Crystal record: Gd2Pd3Pb2 (Pbam)

The starting structure is that of Sc2Pt3Si2 (Pbam), with Sc replaced by Gd, Si replaced by Pb, and Pt replaced by Pd.

Method
VASP relaxed the atoms and the lattice in PBE+U, with PBE PAW potentials (Pd, Gd, Pb_d), a 520 eV cutoff, Gaussian smearing of 0.1 eV, U = 6 eV on Gd f and 4×3×3 k-points along the computed cell's own vectors. The spins are collinear and spin–orbit coupling is left out, so no moment has an orbital part. An atom's moment is the part within a sphere round it, so the atoms' moments needn't add up to the cell's. In a test, a search of spin orders like the one below ended with antiparallel spins for three in four known antiferromagnets, and with parallel ones for seven in eight ferromagnets.

Computing times, on virtual CPUs of a shared Intel Xeon server
Method | k-points | Work | Runs | Total CPU time
PBE+U (VASP) | 4×3×3 | 1 cell of 28 atoms, relaxed | 11 | 47 h
A total includes any relaxation, mostly from another method's geometry, and further runs for band edges, spin states, other properties or references, whose cells and meshes can differ.

The PBE+U formation energy is against the pure elements, each relaxed by the same method, and has no fitted corrections. In a test on known compounds, such values lay typically 0.05 eV per atom from measured enthalpies, and over 0.18 in one case of ten. It doesn't show whether the crystal is stable against other compounds.

Structure
The crystal is orthorhombic (Pbam). Its 28-atom cell in extended XYZ format, in Å:
28
Lattice="-6.9937 0 0 0 0 -9.0447 0 -10.1336 0" pbc="T T T"
Pd -2.287 -9.447 -6.784
Pd -4.707 -0.687 -6.784
Pd -5.784 -5.753 -6.784
Pd -1.21 -4.38 -6.784
Pd -3.497 -5.067 0
Pd 0 0 0
Pd -2.287 -9.447 -2.261
Pd -4.707 -0.687 -2.261
Pd -5.784 -5.753 -2.261
Pd -1.21 -4.38 -2.261
Pd -3.497 -5.067 -4.522
Pd 0 0 -4.522
Gd -0.697 -6.632 0
Gd -6.297 -3.501 0
Gd -4.194 -8.568 0
Gd -2.8 -1.566 0
Gd -0.697 -6.632 -4.522
Gd -6.297 -3.501 -4.522
Gd -4.194 -8.568 -4.522
Gd -2.8 -1.566 -4.522
Pb -3.05 -6.638 -6.784
Pb -3.944 -3.495 -6.784
Pb -6.547 -8.562 -6.784
Pb -0.447 -1.572 -6.784
Pb -3.05 -6.638 -2.261
Pb -3.944 -3.495 -2.261
Pb -6.547 -8.562 -2.261
Pb -0.447 -1.572 -2.261

Spin moments in μB, in the same order of atoms:
PBE+U: 0.00 0.00 0.00 0.00 0.00 0.00 0.00 0.00 0.00 0.00 0.00 0.00 6.94 6.94 6.94 6.94 −6.94 −6.94 −6.94 −6.94 0.00 0.00 0.00 0.00 0.00 0.00 0.00 0.00

Results
Property | Method and value
Net spin moment of the 28-atom cell | PBE+U gives 0.00 μB
Formation energy | PBE+U gives −0.534 eV/atom
Volume | PBE+U gives 22.89 Å³ per atom

In PBE+U the state given has antiparallel spins that cancel, and no gap or one of under 0.1 eV. Its spins started with sizes of 7 μB on Gd. The cell was doubled to hold this order. The crystal was first relaxed from a start with parallel spins, and two other patterns of signs were then tried at that geometry. The lower lay 2 meV per atom of Gd below the first state, so it was relaxed in its turn and is the one given. The first had parallel spins, with a net moment of 57.55 μB for this cell. So small a difference leaves the true order open. The relaxation kept the symmetry of the atoms and their starting spins. Any distortions of under 0.02 Å were then averaged out.